Relaxed structures: Al2O3

Films of Al2O3 with (100) faces were cut to different thicknesses. Each has the bulk's composition, and bare surfaces. The in-plane lattice was held at the bulk's, and all atoms relaxed.

The (100) surface of Al2O3 (C2/m), 5.8 Å film, relaxed in PBE (GPAW):
10
Lattice="2.95 0 0 0 5.6887 0 0 0 17.0187" pbc="T T F"
O 1.475 1.646 6.536
O 1.475 4.099 6.536
Al 0 2.872 6.828
Al 1.475 0.028 7.324
O 0 0.028 8.334
O 0 2.872 8.684
Al 1.475 2.872 9.695
Al 0 0.028 10.19
O 1.475 1.254 10.483
O 1.475 4.491 10.483

The (100) surface of Al2O3 (C2/m), 11.6 Å film, relaxed in PBE (GPAW):
20
Lattice="2.95 0 0 0 5.6887 0 0 0 22.8048" pbc="T T F"
O 1.475 4.104 6.529
O 1.475 1.634 6.551
Al 0 2.873 6.797
Al 1.475 0.019 7.373
O 0 0.003 8.396
O 0 2.896 8.64
Al 1.475 2.86 9.621
Al 0 0.082 10.305
O 1.475 1.273 10.405
O 1.475 4.432 10.511
O 0 5.607 12.294
O 0 3.078 12.4
Al 1.475 4.269 12.5
Al 0 1.491 13.184
O 1.475 1.455 14.164
O 1.475 4.348 14.409
Al 0 4.332 15.432
Al 1.475 1.478 16.008
O 0 0.247 16.276
O 0 2.717 16.253

The (100) surface of Al2O3 (C2/m), 17.4 Å film, relaxed in PBE (GPAW):
30
Lattice="2.95 0 0 0 5.6887 0 0 0 28.5909" pbc="T T F"
O 1.475 1.633 6.54
O 1.475 4.105 6.514
Al 0 2.874 6.781
Al 1.475 0.018 7.363
O 0 5.688 8.387
O 0 2.9 8.624
Al 1.475 2.86 9.602
Al 0 0.093 10.299
O 1.475 1.273 10.38
O 1.475 4.425 10.506
O 0 5.616 12.285
O 0 3.059 12.417
Al 1.475 4.26 12.47
Al 0 1.479 13.236
O 1.475 1.428 14.231
O 1.475 4.373 14.36
Al 0 4.322 15.354
Al 1.475 1.541 16.121
O 0 2.742 16.174
O 0 0.185 16.306
O 1.475 1.376 18.084
O 1.475 4.528 18.21
Al 0 0.019 18.292
Al 1.475 2.941 18.989
O 0 2.901 19.967
O 0 0.113 20.204
Al 1.475 0.094 21.228
Al 0 2.928 21.81
O 1.475 1.696 22.077
O 1.475 4.168 22.051
